Relaxed structures: AuAg14Bi

One point defect at a time was put into AuAg14Bi: Ag vacancy (site 2 of 7); Ag vacancy (site 3 of 7); O interstitial. The perfect cell has 32 atoms. Its lattice was held, and the atoms relaxed.

AuAg14Bi (Amm2), relaxed in r2SCAN:
{"group": "Amm2", "cell": {"a": 9.579, "b": 5.919, "c": 10.222}, "sites": [["Ag", "2a", 0, 0, 0.4939], ["Ag", "2a", 0, 0, 0.9959], ["Ag", "4c", 0.2402, 0, 0.8322], ["Ag", "4c", 0.25, 0, 0.3287], ["Ag", "4d", 0, 0.2476, 0.2461], ["Ag", "4e", 0.5, 0.2487, 0.9149], ["Ag", "8f", 0.241, 0.2454, 0.0769], ["Au", "2b", 0.5, 0, 0.1634], ["Bi", "2b", 0.5, 0, 0.6652]]}

AuAg14Bi (Amm2), relaxed in PBEsol:
{"group": "Amm2", "cell": {"a": 9.447, "b": 5.846, "c": 10.096}, "sites": [["Ag", "2a", 0, 0, 0.4943], ["Ag", "2a", 0, 0, 0.9961], ["Ag", "4c", 0.2414, 0, 0.8321], ["Ag", "4c", 0.2508, 0, 0.3291], ["Ag", "4d", 0, 0.2478, 0.2465], ["Ag", "4e", 0.5, 0.2484, 0.9138], ["Ag", "8f", 0.2418, 0.2459, 0.0775], ["Au", "2b", 0.5, 0, 0.1624], ["Bi", "2b", 0.5, 0, 0.6638]]}

AuAg14Bi (Amm2), relaxed in r2SCAN+rVV10:
{"group": "Amm2", "cell": {"a": 9.51, "b": 5.878, "c": 10.149}, "sites": [["Ag", "2a", 0, 0, 0.4941], ["Ag", "2a", 0, 0, 0.996], ["Ag", "4c", 0.2407, 0, 0.8322], ["Ag", "4c", 0.2501, 0, 0.3288], ["Ag", "4d", 0, 0.2478, 0.2462], ["Ag", "4e", 0.5, 0.2487, 0.9145], ["Ag", "8f", 0.2413, 0.2457, 0.0771], ["Au", "2b", 0.5, 0, 0.1631], ["Bi", "2b", 0.5, 0, 0.6648]]}

A neutral Ag vacancy (site 2 of 7) in AuAg14Bi (Amm2), 32-atom cell, relaxed in r2SCAN:
{"group": "Pmm2", "cell": {"a": 5.919, "b": 9.579, "c": 10.222}, "sites": [["Ag", "1a", 0, 0, 0.9973], ["Ag", "1c", 0.5, 0, 0.4964], ["Ag", "1c", 0.5, 0, 0.9952], ["Ag", "2e", 0.2449, 0, 0.2497], ["Ag", "2e", 0.2519, 0, 0.7455], ["Ag", "2f", 0.2486, 0.5, 0.9144], ["Ag", "2f", 0.251, 0.5, 0.4153], ["Ag", "2g", 0, 0.2393, 0.831], ["Ag", "2g", 0, 0.2491, 0.329], ["Ag", "2h", 0.5, 0.2396, 0.333], ["Ag", "2h", 0.5, 0.2492, 0.8276], ["Ag", "4i", 0.2452, 0.2408, 0.0771], ["Ag", "4i", 0.2502, 0.2363, 0.575], ["Au", "1b", 0, 0.5, 0.1621], ["Au", "1d", 0.5, 0.5, 0.6643], ["Bi", "1b", 0, 0.5, 0.664], ["Bi", "1d", 0.5, 0.5, 0.1658]]}

A neutral Ag vacancy (site 2 of 7) in AuAg14Bi (Amm2), 32-atom cell, relaxed in PBEsol:
{"group": "Pmm2", "cell": {"a": 5.846, "b": 9.447, "c": 10.096}, "sites": [["Ag", "1a", 0, 0, 0.9973], ["Ag", "1c", 0.5, 0, 0.4967], ["Ag", "1c", 0.5, 0, 0.9953], ["Ag", "2e", 0.2453, 0, 0.2499], ["Ag", "2e", 0.2518, 0, 0.746], ["Ag", "2f", 0.2486, 0.5, 0.9137], ["Ag", "2f", 0.2511, 0.5, 0.4146], ["Ag", "2g", 0, 0.2405, 0.8311], ["Ag", "2g", 0, 0.2501, 0.329], ["Ag", "2h", 0.5, 0.2408, 0.3328], ["Ag", "2h", 0.5, 0.25, 0.8276], ["Ag", "4i", 0.2459, 0.2415, 0.0777], ["Ag", "4i", 0.25, 0.2373, 0.5755], ["Au", "1b", 0, 0.5, 0.1616], ["Au", "1d", 0.5, 0.5, 0.6632], ["Bi", "1b", 0, 0.5, 0.6632], ["Bi", "1d", 0.5, 0.5, 0.1649]]}

A neutral Ag vacancy (site 2 of 7) in AuAg14Bi (Amm2), 32-atom cell, relaxed in r2SCAN+rVV10:
{"group": "Pmm2", "cell": {"a": 5.878, "b": 9.51, "c": 10.149}, "sites": [["Ag", "1a", 0, 0, 0.9974], ["Ag", "1c", 0.5, 0, 0.4963], ["Ag", "1c", 0.5, 0, 0.9953], ["Ag", "2e", 0.2449, 0, 0.2503], ["Ag", "2e", 0.2513, 0, 0.7454], ["Ag", "2f", 0.2487, 0.5, 0.9141], ["Ag", "2f", 0.2509, 0.5, 0.415], ["Ag", "2g", 0, 0.2399, 0.8312], ["Ag", "2g", 0, 0.2488, 0.3293], ["Ag", "2h", 0.5, 0.2404, 0.3328], ["Ag", "2h", 0.5, 0.2493, 0.8275], ["Ag", "4i", 0.2455, 0.241, 0.0774], ["Ag", "4i", 0.2496, 0.2362, 0.575], ["Au", "1b", 0, 0.5, 0.1621], ["Au", "1d", 0.5, 0.5, 0.6636], ["Bi", "1b", 0, 0.5, 0.6638], ["Bi", "1d", 0.5, 0.5, 0.1654]]}

A neutral Ag vacancy (site 3 of 7) in AuAg14Bi (Amm2), 32-atom cell, relaxed in r2SCAN:
31
Lattice="0 -5.9193 0 9.579 0 0 0 0 10.2222" pbc="T T T"
Ag 2.323 -4.483 0.72
Ag 2.323 -1.436 0.72
Ag 7.288 -4.461 0.786
Ag 7.288 -1.458 0.786
Bi 4.772 -2.96 1.73
Au 4.787 0 1.667
Ag 0.01 -4.458 2.494
Ag 0.01 -1.461 2.494
Ag 2.401 0 3.331
Ag 2.288 -2.96 3.386
Ag 7.287 -2.96 3.404
Ag 7.18 0 3.352
Ag 4.798 -4.448 4.28
Ag 4.798 -1.471 4.28
Ag 9.561 0 5.044
Ag 9.55 -2.96 5.079
Ag 2.288 -4.409 5.875
Ag 7.224 -4.432 5.921
Ag 2.288 -1.51 5.875
Ag 7.224 -1.488 5.921
Au 4.767 -2.96 6.817
Bi 4.651 0 6.893
Ag 0.038 -4.443 7.627
Ag 0.038 -1.476 7.627
Ag 2.406 -2.96 8.455
Ag 7.209 -2.96 8.469
Ag 7.291 0 8.496
Ag 4.822 -4.437 9.381
Ag 4.822 -1.482 9.381
Ag 0.027 -2.96 10.135
Ag 0.038 0 10.14

A neutral Ag vacancy (site 3 of 7) in AuAg14Bi (Amm2), 32-atom cell, relaxed in PBEsol:
31
Lattice="0 -5.8459 0 9.4473 0 0 0 0 10.0956" pbc="T T T"
Ag 2.303 -4.422 0.721
Ag 2.303 -1.424 0.721
Ag 7.184 -4.404 0.782
Ag 7.184 -1.442 0.782
Au 4.724 0 1.64
Bi 4.714 -2.923 1.7
Ag 0.01 -4.401 2.467
Ag 0.01 -1.445 2.467
Ag 2.269 -2.923 3.338
Ag 2.373 0 3.294
Ag 7.074 0 3.315
Ag 7.176 -2.923 3.363
Ag 4.729 -4.392 4.219
Ag 4.729 -1.453 4.219
Ag 9.416 -2.923 5.015
Ag 9.426 0 4.983
Ag 2.26 -4.354 5.803
Ag 2.26 -1.492 5.803
Ag 7.115 -4.381 5.854
Ag 7.115 -1.464 5.854
Au 4.706 -2.923 6.717
Bi 4.574 0 6.803
Ag 0.037 -4.387 7.535
Ag 0.037 -1.459 7.535
Ag 2.383 -2.923 8.351
Ag 7.108 -2.923 8.365
Ag 7.18 0 8.391
Ag 4.759 -4.381 9.257
Ag 4.759 -1.465 9.257
Ag 0.027 -2.923 10.015
Ag 0.041 0 10.015

A neutral Ag vacancy (site 3 of 7) in AuAg14Bi (Amm2), 32-atom cell, relaxed in r2SCAN+rVV10:
31
Lattice="0 -5.8777 0 9.5099 0 0 0 0 10.1492" pbc="T T T"
Ag 2.311 -4.451 0.712
Ag 2.311 -1.427 0.712
Ag 7.233 -4.429 0.783
Ag 7.233 -1.449 0.783
Bi 4.738 -2.939 1.715
Au 4.756 0 1.657
Ag 0.011 -4.425 2.477
Ag 0.011 -1.453 2.477
Ag 2.384 0 3.307
Ag 7.129 0 3.331
Ag 2.277 -2.939 3.359
Ag 7.229 -2.939 3.38
Ag 4.762 -4.417 4.248
Ag 4.762 -1.46 4.248
Ag 9.48 -2.939 5.043
Ag 9.491 0 5.007
Ag 2.272 -4.38 5.835
Ag 2.272 -1.498 5.835
Ag 7.17 -4.404 5.882
Ag 7.17 -1.474 5.882
Au 4.739 -2.939 6.761
Bi 4.607 0 6.846
Ag 0.042 -4.415 7.576
Ag 0.042 -1.463 7.576
Ag 2.392 -2.939 8.393
Ag 7.158 -2.939 8.408
Ag 7.232 0 8.435
Ag 4.785 -4.406 9.312
Ag 4.785 -1.472 9.312
Ag 0.024 -2.939 10.067
Ag 0.04 0 10.066

A neutral O interstitial in AuAg14Bi (Amm2), 32-atom cell, relaxed in r2SCAN:
33
Lattice="0 -5.9193 0 9.579 0 0 0 0 10.2222" pbc="T T T"
Ag 2.327 -4.461 0.81
Ag 7.411 -4.393 0.828
Ag 2.327 -1.458 0.81
Ag 7.411 -1.526 0.828
Bi 4.856 -2.96 1.685
Au 4.63 0 1.916
Ag 0.035 -4.458 2.546
Ag 0.035 -1.462 2.546
Ag 2.326 -2.96 3.388
Ag 7.297 -2.96 3.409
Ag 2.344 0 3.44
Ag 7.192 0 3.364
Ag 4.788 -4.4 4.259
Ag 4.788 -1.52 4.259
Ag 0.024 -2.96 5.064
Ag 9.569 0 5.066
Ag 2.304 -4.413 5.905
Ag 7.277 -4.408 5.888
Ag 2.304 -1.507 5.905
Ag 7.277 -1.512 5.888
Au 4.804 -2.96 6.717
Bi 4.787 0 6.743
Ag 0.002 -4.418 7.612
Ag 0.002 -1.502 7.612
Ag 2.327 -2.96 8.428
Ag 7.369 0 8.405
Ag 7.184 -2.96 8.458
Ag 2.282 0 8.488
Ag 4.627 -4.327 9.228
Ag 4.627 -1.592 9.228
Ag 0.063 -2.96 10.147
Ag 0.049 0 10.177
O 5.89 0 10.204

A neutral O interstitial in AuAg14Bi (Amm2), 32-atom cell, relaxed in PBEsol:
33
Lattice="0 -5.8459 0 9.4473 0 0 0 0 10.0956" pbc="T T T"
Ag 2.305 -4.406 0.801
Ag 7.311 -4.341 0.825
Ag 7.311 -1.505 0.825
Ag 2.305 -1.44 0.801
Bi 4.798 -2.923 1.628
Au 4.564 0 1.892
Ag 0.042 -4.4 2.52
Ag 0.042 -1.446 2.52
Ag 2.315 -2.923 3.341
Ag 7.089 0 3.323
Ag 7.188 -2.923 3.367
Ag 2.316 0 3.406
Ag 4.725 -4.342 4.2
Ag 4.725 -1.504 4.2
Ag 0.024 -2.923 5.003
Ag 9.435 0 5.011
Ag 2.28 -4.359 5.834
Ag 7.169 -4.355 5.82
Ag 2.28 -1.487 5.834
Ag 7.169 -1.491 5.82
Au 4.735 -2.923 6.623
Bi 4.723 0 6.664
Ag 9.445 -4.362 7.519
Ag 9.445 -1.484 7.519
Ag 2.29 -2.923 8.321
Ag 7.257 0 8.305
Ag 7.071 -2.923 8.365
Ag 2.253 0 8.374
Ag 4.56 -4.278 9.1
Ag 4.56 -1.568 9.1
Ag 0.068 -2.923 10.027
Ag 0.048 0 10.052
O 5.795 0 10.094

A neutral O interstitial in AuAg14Bi (Amm2), 32-atom cell, relaxed in r2SCAN+rVV10:
33
Lattice="0 -5.8777 0 9.5099 0 0 0 0 10.1492" pbc="T T T"
Ag 2.312 -4.429 0.805
Ag 7.358 -4.361 0.828
Ag 7.358 -1.516 0.828
Ag 2.312 -1.448 0.805
Bi 4.823 -2.939 1.662
Au 4.596 0 1.896
Ag 0.038 -4.425 2.53
Ag 0.038 -1.453 2.53
Ag 7.139 0 3.339
Ag 2.319 -2.939 3.362
Ag 7.24 -2.939 3.387
Ag 2.328 0 3.418
Ag 4.755 -4.369 4.226
Ag 4.755 -1.508 4.226
Ag 0.025 -2.939 5.028
Ag 9.499 0 5.033
Ag 7.222 -4.377 5.847
Ag 7.222 -1.501 5.847
Ag 2.291 -4.383 5.863
Ag 2.291 -1.495 5.863
Au 4.769 -2.939 6.666
Bi 4.753 0 6.697
Ag 0.001 -4.386 7.557
Ag 0.001 -1.492 7.557
Ag 7.313 0 8.341
Ag 2.306 -2.939 8.367
Ag 7.126 -2.939 8.406
Ag 2.266 0 8.425
Ag 4.588 -4.299 9.161
Ag 4.588 -1.579 9.161
Ag 0.064 -2.939 10.076
Ag 0.047 0 10.104
O 5.854 0 10.129
